Relaxed structures: HfZrSe4

One point defect at a time was put into HfZrSe4: Se vacancy (next to 1 Hf, 3 Se and 3 Zr); Se vacancy (next to 3 Hf, 3 Se and 1 Zr); Zr vacancy. The perfect cell has 24 atoms. Its lattice was held, and the atoms relaxed.

A neutral Se vacancy (next to 1 Hf, 3 Se and 3 Zr) in HfZrSe4 (R-3m), 24-atom cell, relaxed in r2SCAN (VASP):
{"group": "R3m", "cell": {"a": 9.985, "c": 18.581}, "sites": [["Hf", "3a", 0, 0, 0.9918], ["Hf", "9b", 0.008, 0.504, 0.9967], ["Se", "3a", 0, 0, 0.3443], ["Se", "3a", 0, 0, 0.6249], ["Se", "3a", 0, 0, 0.853], ["Se", "9b", 0.0141, 0.507, 0.6518], ["Se", "9b", 0.0152, 0.5076, 0.362], ["Se", "9b", 0.0198, 0.5099, 0.1442], ["Se", "9b", 0.0788, 0.5394, 0.8564], ["Zr", "3a", 0, 0, 0.4878], ["Zr", "9b", 0.016, 0.508, 0.5058]]}

A neutral Se vacancy (next to 1 Hf, 3 Se and 3 Zr) in HfZrSe4 (R-3m), 24-atom cell, relaxed in PBEsol (VASP):
{"group": "R3m", "cell": {"a": 9.895, "c": 17.881}, "sites": [["Hf", "3a", 0, 0, 0.9959], ["Hf", "9b", 0.0081, 0.504, 0.9968], ["Se", "3a", 0, 0, 0.3413], ["Se", "3a", 0, 0, 0.6323], ["Se", "3a", 0, 0, 0.8509], ["Se", "9b", 0.0097, 0.5048, 0.6559], ["Se", "9b", 0.0102, 0.5051, 0.3563], ["Se", "9b", 0.0164, 0.5082, 0.1492], ["Se", "9b", 0.075, 0.5375, 0.8509], ["Zr", "3a", 0, 0, 0.4897], ["Zr", "9b", 0.0177, 0.5088, 0.505]]}

A neutral Se vacancy (next to 3 Hf, 3 Se and 1 Zr) in HfZrSe4 (R-3m), 24-atom cell, relaxed in r2SCAN (VASP):
{"group": "R3m", "cell": {"a": 9.985, "c": 18.581}, "sites": [["Hf", "3a", 0, 0, 0.513], ["Hf", "9b", 0.1744, 0.3488, 0.827], ["Se", "3a", 0, 0, 0.1503], ["Se", "3a", 0, 0, 0.3773], ["Se", "3a", 0, 0, 0.6539], ["Se", "9b", 0.1737, 0.3475, 0.6842], ["Se", "9b", 0.1743, 0.3485, 0.968], ["Se", "9b", 0.1774, 0.3548, 0.1859], ["Se", "9b", 0.2084, 0.4169, 0.4798], ["Zr", "3a", 0, 0, 0.0074], ["Zr", "9b", 0.1695, 0.339, 0.3378]]}

A neutral Se vacancy (next to 3 Hf, 3 Se and 1 Zr) in HfZrSe4 (R-3m), 24-atom cell, relaxed in PBEsol (VASP):
{"group": "R3m", "cell": {"a": 9.895, "c": 17.881}, "sites": [["Hf", "3a", 0, 0, 0.011], ["Hf", "9b", 0.1756, 0.3512, 0.3279], ["Se", "3a", 0, 0, 0.1572], ["Se", "3a", 0, 0, 0.6517], ["Se", "3a", 0, 0, 0.8697], ["Se", "9b", 0.1716, 0.3432, 0.1797], ["Se", "9b", 0.172, 0.3439, 0.4744], ["Se", "9b", 0.1755, 0.351, 0.6815], ["Se", "9b", 0.2065, 0.413, 0.985], ["Zr", "3a", 0, 0, 0.5025], ["Zr", "9b", 0.1697, 0.3394, 0.8376]]}

A neutral Zr vacancy in HfZrSe4 (R-3m), 24-atom cell, relaxed in r2SCAN (VASP):
23
Lattice="0 -5.7646 -6.1936 -4.9923 2.8823 -6.1936 4.9923 2.8823 -6.1936" pbc="T T T"
Se -0.492 -0.302 -16.331
Zr 0.03 2.218 -15.684
Se -1.422 -0.706 -13.189
Se 0.563 2.893 -13.126
Se 1.953 -1.683 -12.799
Hf 2.431 0.863 -12.674
Hf -1.589 1.626 -12.234
Se 0.52 0.612 -11.012
Se -2.769 1.123 -9.879
Se 0.72 -2.616 -9.652
Se -2.546 -2.027 -9.052
Zr -2.44 3.772 -9.092
Se 3.473 1.597 -9.037
Zr -0.58 -0.201 -8.846
Se 0.031 2.479 -8.659
Se 2.423 -0.693 -8.551
Se -2.961 2.692 -6.556
Hf 4.226 2.823 -6.548
Se -0.858 0 -6.255
Hf -0.319 2.622 -6.187
Se -0.168 -3.188 -5.957
Se 2.267 1.065 -5.684
Se -0.189 0.868 -2.899

A neutral Zr vacancy in HfZrSe4 (R-3m), 24-atom cell, relaxed in PBEsol (VASP):
23
Lattice="0 -5.7128 -5.9604 -4.9475 2.8564 -5.9604 4.9475 2.8564 -5.9604" pbc="T T T"
Se -0.508 -0.292 -15.663
Zr -0.012 2.186 -14.975
Se -1.459 -0.695 -12.682
Se 2.027 -1.647 -12.426
Se 0.532 2.946 -12.423
Hf 2.535 0.908 -12.07
Hf -1.639 1.628 -11.684
Se 0.497 0.344 -10.689
Se -2.843 1.103 -9.397
Se 0.724 -2.621 -9.292
Se 3.378 1.548 -8.806
Zr -2.482 3.741 -8.771
Se -2.531 -1.993 -8.679
Se 0.029 2.524 -8.589
Zr -0.601 -0.175 -8.51
Se 2.317 -0.737 -8.206
Hf 4.273 2.755 -6.332
Se -2.867 2.684 -6.239
Hf -0.208 2.652 -6.076
Se -0.793 0.072 -5.954
Se -0.062 -3.177 -5.739
Se 2.217 1.117 -5.557
Se -0.24 0.827 -2.862
